Relaxed structures: In7P4As3

In In7P4As3, every In atom was replaced by Al or Ga. Each began in the structure of In7P4As3, and the atoms and the lattice relaxed within its symmetry.

Ga7P4As3 (R3m), held on the lattice of In7P4As3, relaxed in PBE (VASP):
{"group": "R3m", "cell": {"a": 4.283, "c": 73.452}, "sites": [["As", "3a", 0, 0, 0.3216], ["As", "3a", 0, 0, 0.7507], ["As", "3a", 0, 0, 0.8926], ["Ga", "3a", 0, 0, 0.0009], ["Ga", "3a", 0, 0, 0.1429], ["Ga", "3a", 0, 0, 0.2848], ["Ga", "3a", 0, 0, 0.4299], ["Ga", "3a", 0, 0, 0.5718], ["Ga", "3a", 0, 0, 0.7139], ["Ga", "3a", 0, 0, 0.8558], ["P", "3a", 0, 0, 0.0358], ["P", "3a", 0, 0, 0.1778], ["P", "3a", 0, 0, 0.4648], ["P", "3a", 0, 0, 0.6067]]}
